Computed properties of Zr2VSSe5 (P3m1)

Zr2VSSe5 was modelled from Hf2VSSe5 (P3m1; itself made from HfSe2 by substitution) by replacing Hf by Zr.

How was it computed?
We optimised the atoms and lattice with plane-wave r2SCAN+D3(BJ) in VASP, keeping the symmetry. For comparison we relaxed it with rev-vdW-DF2 (VASP).

Computing times, on virtual CPUs of a shared Intel Xeon server
Method | k-points | One run
r2SCAN+D3(BJ) (VASP) | 10×10×2 | not given
r2SCAN+D3(BJ) (GPAW) | 10×10×2 | 5.3 min on 8 CPUs
rev-vdW-DF2 (VASP) | 10×10×2 | not given
MS2 (VASP) | 10×10×2 | not given
TM (VASP) | 10×10×2 | not given
sX-LDA (VASP) | 6×6×1 | not given
PBEsol+DMFT (w2dynamics) | 10×10×2 | not given
One run is the wall time to compute the 9-atom cell from scratch, at fixed geometry with those k-points, plus any analysis of its bands, orbitals and charges, which differs between methods. DMFT's k-points and times are for primitive cells, which can have fewer atoms, and one run covers its bands and all the iterations of its loop.

A machine-learned potential finds that this structure, once disturbed, distorts and gains at least 8 meV per atom. r2SCAN+D3(BJ) tends to overstate a metal's moments. The formation energy's elemental references include the S8 molecule. The density of states is a broadened average over interpolated bands, and can be 20% or more from the value at the Fermi level itself. The spins were started parallel, and another order may lie lower.

Where are the atoms?
The crystal is trigonal (P3m1). Its primitive cell in extended XYZ format, in Å:
9
Lattice="3.6736 0 0 -1.8368 3.1814 0 0 0 17.9305" pbc="T T T"
S 0 2.121 13.261
V 0 0 12.12
Se 1.837 1.06 4.461
Se 0 2.121 1.47
Se 1.837 1.06 10.617
Se 0 2.121 7.696
Se 1.837 1.06 16.167
Zr 0 0 17.781
Zr 0 0 6.08

What does the calculation predict?
Property | Method and value
Formation energy (eV/atom) | r2SCAN+D3(BJ) gives −1.309, rev-vdW-DF2 gives −1.135
Spin moment per atom (μB) | r2SCAN+D3(BJ) gives 0.12, rev-vdW-DF2 gives 0.12
Volume per atom (Å³) | r2SCAN+D3(BJ) gives 23.28, rev-vdW-DF2 gives 22.78
Density of states at E_F (states/eV per atom) | r2SCAN+D3(BJ) gives 0.27, rev-vdW-DF2 gives 0.40

It has no band gap in r2SCAN+D3(BJ), and the states at the Fermi level are mainly V d and Se p. The hybrid HSE06+D3(BJ) in the program VASP has no result, as it failed a test of convergence. Dynamical mean-field theory (PBEsol+DMFT in w2dynamics; U = 4.9 eV and J = 0.64 eV on V d; a static U of 3 eV on S p and 3 eV on Se p) describes the paramagnet at 600 K. Such results depend on U and J, and some true Mott insulators stay metals. The paramagnet is a metal whose quasiparticles are damped, so its mass enhancement is rough. It has a mass enhancement of 2.2 and unscreened d moments of up to 1.3 μB.